Crystal record: Pb3ZnSeTe3 (Pm)

This crystal was derived from Hg3ZnSeTe3 (Pm; itself made from HgTe by substitution) by replacing Hg by Pb.

How was it computed?
r2SCAN: meta-GGA DFT, gave the structure
HSE06: hybrid DFT, relaxed for itself
PBEsol: plane-wave DFT, relaxed for itself

Computing times, on virtual CPUs of a shared AMD EPYC server
Method | k-points | One run
r2SCAN | 5×8×5 | 3.7 min on 1 CPU
PBEsol | 5×8×5 | 2.8 min on 1 CPU
r2SCAN+SOC | 5×8×5 | 2.2 min on 4 CPUs
HSE03 | 5×8×5 | 83 s on 8 CPUs
HSE06 | 5×8×5 | 84 s on 8 CPUs
One run is the wall time to compute the 8-atom cell from scratch, at fixed geometry with those k-points, plus any analysis of its bands, orbitals and charges, which differs between methods.

An atom moved by 1.2 Å as the cell relaxed, so its bonds may not be those that it was built with. The cell's proportions changed by 50% as it relaxed. Spin-orbit coupling is left out of the properties listed below, though the crystal holds Pb and Te.

Where are the atoms?
{"space_group": "Pm (No. 6)", "abc_angstrom": [7.072, 4.474, 8.945], "angles": [90, 90.25, 90], "sites": [["Zn", "1b", 0.4831, 0.5, 0.9422], ["Se", "1b", 0.1419, 0.5, 0.9124], ["Te", "1b", 0.6282, 0.5, 0.2188], ["Te", "1a", 0.1366, 0, 0.4471], ["Te", "1a", 0.6364, 0, 0.8303], ["Pb", "1a", 0.9565, 0, 0.0721], ["Pb", "1b", 0.955, 0.5, 0.6305], ["Pb", "1a", 0.5623, 0, 0.4465]]}

What does the calculation predict?
Property | r2SCAN | HSE06 | PBEsol
Band gap (eV) | 0.56 | 0.79 | 0.10
Formation energy (eV/atom) | −0.456 | −0.434 | −0.297
Volume per atom (Å³) | 35.38 | 35.51 | 33.79
Harmonic-mean electron mass (m_e) | 0.286 | 0.282 | n/a
Harmonic-mean hole mass (m_e) | 0.57 | 0.54 | n/a

In r2SCAN the gap is indirect; the valence edge is mainly Te p.

What is known of its stability?
At 0 K, r2SCAN finds no imaginary vibration at the zone centre.